Relaxed structures: Hf3Zr5N8

In Hf3Zr5N8, one N atom in 16 (next to 3 Hf and 3 Zr) was replaced by C, F or Cl. All runs used one cell of 32 atoms, in which the atoms and the lattice relaxed.

Hf3Zr5N8 (R-3m), relaxed in r2SCAN (our DFT code):
{"group": "R-3m", "cell": {"a": 6.444, "c": 15.873}, "sites": [["Hf", "9d", 0, 0.5, 0.5], ["N", "6c", 0, 0, 0.2462], ["N", "18h", 0.0051, 0.5025, 0.7527], ["Zr", "3a", 0, 0, 0], ["Zr", "3b", 0, 0, 0.5], ["Zr", "9e", 0, 0.5, 0]]}

Hf3Zr5N8 (R-3m), relaxed in PBEsol (our DFT code):
{"group": "R-3m", "cell": {"a": 6.401, "c": 15.763}, "sites": [["Hf", "9d", 0, 0.5, 0.5], ["N", "6c", 0, 0, 0.2471], ["N", "18h", 0.004, 0.502, 0.752], ["Zr", "3a", 0, 0, 0], ["Zr", "3b", 0, 0, 0.5], ["Zr", "9e", 0, 0.5, 0]]}

Hf3Zr5N8 (R-3m), relaxed in N12 (VASP):
{"group": "R-3m", "cell": {"a": 6.372, "c": 15.696}, "sites": [["Hf", "9d", 0, 0.5, 0.5], ["N", "6c", 0, 0, 0.2461], ["N", "18h", 0.0052, 0.5026, 0.7527], ["Zr", "3a", 0, 0, 0], ["Zr", "3b", 0, 0, 0.5], ["Zr", "9e", 0, 0.5, 0]]}

Hf3Zr5N8 (R-3m), relaxed in HSE06 (our DFT code):
{"group": "R-3m", "cell": {"a": 6.419, "c": 15.816}, "sites": [["Hf", "9d", 0, 0.5, 0.5], ["N", "6c", 0, 0, 0.2468], ["N", "18h", 0.0043, 0.5021, 0.7522], ["Zr", "3a", 0, 0, 0], ["Zr", "3b", 0, 0, 0.5], ["Zr", "9e", 0, 0.5, 0]]}

C substituting for N (next to 3 Hf and 3 Zr) in Hf3Zr5N8 (R-3m), 1 in 16, relaxed in r2SCAN (our DFT code):
{"group": "R3m", "cell": {"a": 6.456, "c": 31.787}, "sites": [["C", "3a", 0, 0, 0.8761], ["Hf", "9b", 0.1671, 0.3342, 0.083], ["Hf", "9b", 0.1683, 0.3366, 0.583], ["N", "3a", 0, 0, 0.1226], ["N", "3a", 0, 0, 0.3768], ["N", "3a", 0, 0, 0.624], ["N", "9b", 0.0031, 0.5016, 0.6241], ["N", "9b", 0.0059, 0.503, 0.1236], ["N", "9b", 0.169, 0.338, 0.2096], ["N", "9b", 0.169, 0.3381, 0.7096], ["Zr", "3a", 0, 0, 0], ["Zr", "3a", 0, 0, 0.25], ["Zr", "3a", 0, 0, 0.5001], ["Zr", "3a", 0, 0, 0.75], ["Zr", "9b", 0.0011, 0.5006, 0.0004], ["Zr", "9b", 0.0029, 0.5014, 0.5003]]}

C substituting for N (next to 3 Hf and 3 Zr) in Hf3Zr5N8 (R-3m), 1 in 16, relaxed in PBEsol (our DFT code):
{"group": "R3m", "cell": {"a": 6.413, "c": 31.561}, "sites": [["C", "3a", 0, 0, 0.1241], ["Hf", "9b", 0.0007, 0.5003, 0.2503], ["Hf", "9b", 0.0023, 0.5011, 0.7502], ["N", "3a", 0, 0, 0.3757], ["N", "3a", 0, 0, 0.6236], ["N", "3a", 0, 0, 0.8771], ["N", "9b", 0.0038, 0.5019, 0.624], ["N", "9b", 0.0038, 0.5019, 0.124], ["N", "9b", 0.1679, 0.3358, 0.709], ["N", "9b", 0.1689, 0.3379, 0.2095], ["Zr", "3a", 0, 0, 0.25], ["Zr", "3a", 0, 0, 0.4999], ["Zr", "3a", 0, 0, 0.75], ["Zr", "3a", 0, 0, 0], ["Zr", "9b", 0.1671, 0.3341, 0.333], ["Zr", "9b", 0.1674, 0.3348, 0.8332]]}

C substituting for N (next to 3 Hf and 3 Zr) in Hf3Zr5N8 (R-3m), 1 in 16, relaxed in N12 (VASP):
{"group": "R3m", "cell": {"a": 6.382, "c": 31.428}, "sites": [["C", "3a", 0, 0, 0.124], ["Hf", "9b", 0.0007, 0.5004, 0.2503], ["Hf", "9b", 0.0031, 0.5016, 0.7503], ["N", "3a", 0, 0, 0.3761], ["N", "3a", 0, 0, 0.6231], ["N", "3a", 0, 0, 0.8775], ["N", "9b", 0.0049, 0.5025, 0.1237], ["N", "9b", 0.005, 0.5025, 0.6237], ["N", "9b", 0.1684, 0.3367, 0.7093], ["N", "9b", 0.1696, 0.3393, 0.2098], ["Zr", "3a", 0, 0, 0.25], ["Zr", "3a", 0, 0, 0.4999], ["Zr", "3a", 0, 0, 0.75], ["Zr", "3a", 0, 0, 0], ["Zr", "9b", 0.1671, 0.3342, 0.333], ["Zr", "9b", 0.1679, 0.3358, 0.8331]]}

C substituting for N (next to 3 Hf and 3 Zr) in Hf3Zr5N8 (R-3m), 1 in 16, relaxed in HSE06 (our DFT code):
{"group": "R3m", "cell": {"a": 6.432, "c": 31.676}, "sites": [["C", "3a", 0, 0, 0.1241], ["Hf", "9b", 0.001, 0.5005, 0.2504], ["Hf", "9b", 0.0032, 0.5016, 0.7504], ["N", "3a", 0, 0, 0.3758], ["N", "3a", 0, 0, 0.6235], ["N", "3a", 0, 0, 0.8771], ["N", "9b", 0.0039, 0.5019, 0.124], ["N", "9b", 0.004, 0.502, 0.6239], ["N", "9b", 0.1678, 0.3356, 0.709], ["N", "9b", 0.1693, 0.3386, 0.2096], ["Zr", "3a", 0, 0, 0.25], ["Zr", "3a", 0, 0, 0.4998], ["Zr", "3a", 0, 0, 0.7501], ["Zr", "3a", 0, 0, 0], ["Zr", "9b", 0.1673, 0.3346, 0.3329], ["Zr", "9b", 0.1681, 0.3363, 0.833]]}

F substituting for N (next to 3 Hf and 3 Zr) in Hf3Zr5N8 (R-3m), 1 in 16, relaxed in r2SCAN (our DFT code):
{"group": "R3m", "cell": {"a": 6.474, "c": 31.77}, "sites": [["F", "3a", 0, 0, 0.8758], ["Hf", "9b", 0.0216, 0.5108, 0.2528], ["Hf", "9b", 0.1671, 0.3342, 0.0835], ["N", "3a", 0, 0, 0.1205], ["N", "3a", 0, 0, 0.3773], ["N", "3a", 0, 0, 0.6254], ["N", "9b", 0.0119, 0.5059, 0.6229], ["N", "9b", 0.1668, 0.3336, 0.4574], ["N", "9b", 0.1684, 0.3369, 0.7095], ["N", "9b", 0.1698, 0.3396, 0.2102], ["Zr", "3a", 0, 0, 0.2505], ["Zr", "3a", 0, 0, 0.4998], ["Zr", "3a", 0, 0, 0.7499], ["Zr", "3a", 0, 0, 0], ["Zr", "9b", 0.005, 0.5025, 0.9997], ["Zr", "9b", 0.1798, 0.3597, 0.8312]]}

F substituting for N (next to 3 Hf and 3 Zr) in Hf3Zr5N8 (R-3m), 1 in 16, relaxed in PBEsol (our DFT code):
{"group": "R3m", "cell": {"a": 6.434, "c": 31.499}, "sites": [["F", "3a", 0, 0, 0.8768], ["Hf", "9b", 0.0212, 0.5106, 0.2525], ["Hf", "9b", 0.1673, 0.3347, 0.0834], ["N", "3a", 0, 0, 0.1217], ["N", "3a", 0, 0, 0.3765], ["N", "3a", 0, 0, 0.6255], ["N", "9b", 0.0007, 0.5004, 0.1242], ["N", "9b", 0.0089, 0.5045, 0.6233], ["N", "9b", 0.1684, 0.3367, 0.7092], ["N", "9b", 0.1688, 0.3375, 0.2096], ["Zr", "3a", 0, 0, 0.2501], ["Zr", "3a", 0, 0, 0.5], ["Zr", "3a", 0, 0, 0.75], ["Zr", "3a", 0, 0, 0.9999], ["Zr", "9b", 0.0029, 0.5014, 0.9998], ["Zr", "9b", 0.1777, 0.3553, 0.8311]]}

F substituting for N (next to 3 Hf and 3 Zr) in Hf3Zr5N8 (R-3m), 1 in 16, relaxed in N12 (VASP):
{"group": "R3m", "cell": {"a": 6.404, "c": 31.379}, "sites": [["F", "3a", 0, 0, 0.8799], ["Hf", "9b", 0.0223, 0.5111, 0.2524], ["Hf", "9b", 0.1676, 0.3351, 0.0833], ["N", "3a", 0, 0, 0.1216], ["N", "3a", 0, 0, 0.3767], ["N", "3a", 0, 0, 0.6253], ["N", "9b", 0.0033, 0.5017, 0.1236], ["N", "9b", 0.0106, 0.5053, 0.6228], ["N", "9b", 0.1687, 0.3375, 0.2097], ["N", "9b", 0.1691, 0.3383, 0.7095], ["Zr", "3a", 0, 0, 0.2501], ["Zr", "3a", 0, 0, 0.5001], ["Zr", "3a", 0, 0, 0.75], ["Zr", "3a", 0, 0, 0.9998], ["Zr", "9b", 0.0024, 0.5012, 0.9998], ["Zr", "9b", 0.1761, 0.3523, 0.8311]]}

F substituting for N (next to 3 Hf and 3 Zr) in Hf3Zr5N8 (R-3m), 1 in 16, relaxed in HSE06 (our DFT code):
{"group": "R3m", "cell": {"a": 6.453, "c": 31.635}, "sites": [["F", "3a", 0, 0, 0.1247], ["Hf", "9b", 0.0005, 0.5002, 0.2498], ["Hf", "9b", 0.1773, 0.3545, 0.0806], ["N", "3a", 0, 0, 0.3744], ["N", "3a", 0, 0, 0.623], ["N", "3a", 0, 0, 0.8792], ["N", "9b", 0.0012, 0.5006, 0.8757], ["N", "9b", 0.0029, 0.5014, 0.624], ["N", "9b", 0.0054, 0.5027, 0.1234], ["N", "9b", 0.172, 0.344, 0.7102], ["Zr", "3a", 0, 0, 0], ["Zr", "3a", 0, 0, 0.2501], ["Zr", "3a", 0, 0, 0.5002], ["Zr", "3a", 0, 0, 0.7495], ["Zr", "9b", 0.0265, 0.5132, 0.5022], ["Zr", "9b", 0.1689, 0.3378, 0.3337]]}

Cl substituting for N (next to 3 Hf and 3 Zr) in Hf3Zr5N8 (R-3m), 1 in 16, relaxed in r2SCAN (our DFT code):
{"group": "R3m", "cell": {"a": 6.509, "c": 32.124}, "sites": [["Cl", "3a", 0, 0, 0.1249], ["Hf", "9b", 0.1673, 0.3345, 0.5835], ["Hf", "9b", 0.1821, 0.3642, 0.0783], ["N", "3a", 0, 0, 0.3714], ["N", "3a", 0, 0, 0.6235], ["N", "3a", 0, 0, 0.8829], ["N", "9b", 0.0049, 0.5024, 0.6239], ["N", "9b", 0.0055, 0.5027, 0.1231], ["N", "9b", 0.1687, 0.3375, 0.2101], ["N", "9b", 0.1693, 0.3385, 0.7092], ["Zr", "3a", 0, 0, 0.2505], ["Zr", "3a", 0, 0, 0.4998], ["Zr", "3a", 0, 0, 0.7501], ["Zr", "3a", 0, 0, 0.9999], ["Zr", "9b", 0.004, 0.502, 0], ["Zr", "9b", 0.0373, 0.5186, 0.5042]]}

Cl substituting for N (next to 3 Hf and 3 Zr) in Hf3Zr5N8 (R-3m), 1 in 16, relaxed in PBEsol (our DFT code):
{"group": "R3m", "cell": {"a": 6.464, "c": 31.817}, "sites": [["Cl", "3a", 0, 0, 0.875], ["Hf", "9b", 0.0276, 0.5138, 0.2544], ["Hf", "9b", 0.1667, 0.3334, 0.0829], ["N", "3a", 0, 0, 0.1184], ["N", "3a", 0, 0, 0.3764], ["N", "3a", 0, 0, 0.6283], ["N", "9b", 0.0034, 0.5017, 0.1236], ["N", "9b", 0.0049, 0.5025, 0.6243], ["N", "9b", 0.1683, 0.3366, 0.7092], ["N", "9b", 0.169, 0.3379, 0.2098], ["Zr", "3a", 0, 0, 0.0002], ["Zr", "3a", 0, 0, 0.25], ["Zr", "3a", 0, 0, 0.5001], ["Zr", "3a", 0, 0, 0.7498], ["Zr", "9b", 0.0002, 0.5001, 0.0002], ["Zr", "9b", 0.1831, 0.3662, 0.8295]]}

Cl substituting for N (next to 3 Hf and 3 Zr) in Hf3Zr5N8 (R-3m), 1 in 16, relaxed in N12 (VASP):
{"group": "R3m", "cell": {"a": 6.439, "c": 31.686}, "sites": [["Cl", "3a", 0, 0, 0.8757], ["Hf", "9b", 0.0298, 0.5149, 0.2547], ["Hf", "9b", 0.1667, 0.3334, 0.083], ["N", "3a", 0, 0, 0.1182], ["N", "3a", 0, 0, 0.3767], ["N", "3a", 0, 0, 0.6284], ["N", "9b", 0.0044, 0.5022, 0.1233], ["N", "9b", 0.0069, 0.5034, 0.6238], ["N", "9b", 0.1691, 0.3383, 0.2099], ["N", "9b", 0.1691, 0.3383, 0.7095], ["Zr", "3a", 0, 0, 0.0001], ["Zr", "3a", 0, 0, 0.2501], ["Zr", "3a", 0, 0, 0.5002], ["Zr", "3a", 0, 0, 0.7496], ["Zr", "9b", 0.1668, 0.3336, 0.3336], ["Zr", "9b", 0.1825, 0.365, 0.8292]]}

Cl substituting for N (next to 3 Hf and 3 Zr) in Hf3Zr5N8 (R-3m), 1 in 16, relaxed in HSE06 (our DFT code):
{"group": "R3m", "cell": {"a": 6.486, "c": 31.985}, "sites": [["Cl", "3a", 0, 0, 0.8749], ["Hf", "9b", 0.0021, 0.501, 0.7499], ["Hf", "9b", 0.0306, 0.5153, 0.255], ["N", "3a", 0, 0, 0.1175], ["N", "3a", 0, 0, 0.3763], ["N", "3a", 0, 0, 0.6286], ["N", "9b", 0.0038, 0.5019, 0.1235], ["N", "9b", 0.004, 0.502, 0.6243], ["N", "9b", 0.1688, 0.3376, 0.7093], ["N", "9b", 0.1689, 0.3377, 0.21], ["Zr", "3a", 0, 0, 0.0002], ["Zr", "3a", 0, 0, 0.2499], ["Zr", "3a", 0, 0, 0.5003], ["Zr", "3a", 0, 0, 0.7495], ["Zr", "9b", 0.1694, 0.3387, 0.3332], ["Zr", "9b", 0.1852, 0.3705, 0.8291]]}
